Relaxed structures: ZrTe

In ZrTe, one Zr atom in 18 was replaced by Sc or Pb. All runs used one cell of 36 atoms, in which the atoms and the lattice relaxed.

Sc substituting for Zr in ZrTe (P-6m2), 1 in 18, relaxed in r2SCAN:
{"group": "R3m", "cell": {"a": 11.428, "c": 23.21}, "sites": [["Sc", "3a", 0, 0, 0.0001], ["Te", "9b", 0.2213, 0.1107, 0.9168], ["Te", "9b", 0.2214, 0.1107, 0.0834], ["Te", "9b", 0.2219, 0.1109, 0.75], ["Te", "9b", 0.222, 0.111, 0.583], ["Te", "9b", 0.222, 0.444, 0.0833], ["Te", "9b", 0.222, 0.4441, 0.9168], ["Zr", "3a", 0, 0, 0.1669], ["Zr", "3a", 0, 0, 0.3334], ["Zr", "3a", 0, 0, 0.4997], ["Zr", "3a", 0, 0, 0.6665], ["Zr", "3a", 0, 0, 0.8334], ["Zr", "18c", 0.0007, 0.334, 0.5], ["Zr", "18c", 0.0011, 0.3335, 0.3333]]}

Sc substituting for Zr in ZrTe (P-6m2), 1 in 18, relaxed in PBEsol:
{"group": "R3m", "cell": {"a": 11.222, "c": 23.104}, "sites": [["Sc", "3a", 0, 0, 0.0001], ["Te", "9b", 0.2212, 0.1106, 0.9169], ["Te", "9b", 0.2213, 0.1106, 0.0833], ["Te", "9b", 0.2218, 0.1109, 0.7501], ["Te", "9b", 0.222, 0.4439, 0.0833], ["Te", "9b", 0.222, 0.111, 0.583], ["Te", "9b", 0.222, 0.4441, 0.9168], ["Zr", "3a", 0, 0, 0.1669], ["Zr", "3a", 0, 0, 0.3334], ["Zr", "3a", 0, 0, 0.4997], ["Zr", "3a", 0, 0, 0.6665], ["Zr", "3a", 0, 0, 0.8335], ["Zr", "18c", 0.0007, 0.3341, 0.5], ["Zr", "18c", 0.0013, 0.3337, 0.3333]]}

Sc substituting for Zr in ZrTe (P-6m2), 1 in 18, relaxed in HSE06:
{"group": "R3m", "cell": {"a": 11.321, "c": 23.12}, "sites": [["Sc", "3a", 0, 0, 0.0001], ["Te", "9b", 0.2214, 0.1107, 0.9167], ["Te", "9b", 0.2215, 0.1107, 0.0835], ["Te", "9b", 0.2219, 0.111, 0.75], ["Te", "9b", 0.222, 0.111, 0.5831], ["Te", "9b", 0.222, 0.4441, 0.0834], ["Te", "9b", 0.222, 0.4441, 0.9168], ["Zr", "3a", 0, 0, 0.1669], ["Zr", "3a", 0, 0, 0.3334], ["Zr", "3a", 0, 0, 0.4997], ["Zr", "3a", 0, 0, 0.6666], ["Zr", "3a", 0, 0, 0.8334], ["Zr", "18c", 0.0007, 0.3339, 0.5], ["Zr", "18c", 0.001, 0.3334, 0.3333]]}

Pb substituting for Zr in ZrTe (P-6m2), 1 in 18, relaxed in r2SCAN:
{"group": "R3m", "cell": {"a": 11.494, "c": 23.405}, "sites": [["Pb", "3a", 0, 0, 0.0008], ["Te", "9b", 0.2179, 0.4358, 0.7546], ["Te", "9b", 0.2183, 0.4365, 0.5793], ["Te", "9b", 0.22, 0.11, 0.5834], ["Te", "9b", 0.2214, 0.4429, 0.9171], ["Te", "9b", 0.222, 0.111, 0.4152], ["Te", "9b", 0.2221, 0.111, 0.7505], ["Zr", "3a", 0, 0, 0.1672], ["Zr", "3a", 0, 0, 0.3325], ["Zr", "3a", 0, 0, 0.4988], ["Zr", "3a", 0, 0, 0.6674], ["Zr", "3a", 0, 0, 0.8336], ["Zr", "18c", 0.0038, 0.3369, 0.1666], ["Zr", "18c", 0.0047, 0.3355, 0.3333]]}

Pb substituting for Zr in ZrTe (P-6m2), 1 in 18, relaxed in PBEsol:
{"group": "R3m", "cell": {"a": 11.288, "c": 23.291}, "sites": [["Pb", "3a", 0, 0, 0.0008], ["Te", "9b", 0.2179, 0.4357, 0.7544], ["Te", "9b", 0.2183, 0.4366, 0.5795], ["Te", "9b", 0.2199, 0.1099, 0.5835], ["Te", "9b", 0.2214, 0.4429, 0.9169], ["Te", "9b", 0.2219, 0.1109, 0.4152], ["Te", "9b", 0.2222, 0.1111, 0.7507], ["Zr", "3a", 0, 0, 0.1669], ["Zr", "3a", 0, 0, 0.3324], ["Zr", "3a", 0, 0, 0.4988], ["Zr", "3a", 0, 0, 0.6676], ["Zr", "3a", 0, 0, 0.8338], ["Zr", "18c", 0.004, 0.337, 0.1666], ["Zr", "18c", 0.0042, 0.3356, 0.3333]]}

Pb substituting for Zr in ZrTe (P-6m2), 1 in 18, relaxed in HSE06:
{"group": "R3m", "cell": {"a": 11.384, "c": 23.321}, "sites": [["Pb", "3a", 0, 0, 0.0008], ["Te", "9b", 0.218, 0.4359, 0.7545], ["Te", "9b", 0.2183, 0.4366, 0.5794], ["Te", "9b", 0.2199, 0.1099, 0.5833], ["Te", "9b", 0.2214, 0.4428, 0.917], ["Te", "9b", 0.222, 0.111, 0.7507], ["Te", "9b", 0.2221, 0.111, 0.4152], ["Zr", "3a", 0, 0, 0.167], ["Zr", "3a", 0, 0, 0.3325], ["Zr", "3a", 0, 0, 0.4988], ["Zr", "3a", 0, 0, 0.6675], ["Zr", "3a", 0, 0, 0.8338], ["Zr", "18c", 0.0037, 0.3369, 0.1666], ["Zr", "18c", 0.0047, 0.3356, 0.3333]]}
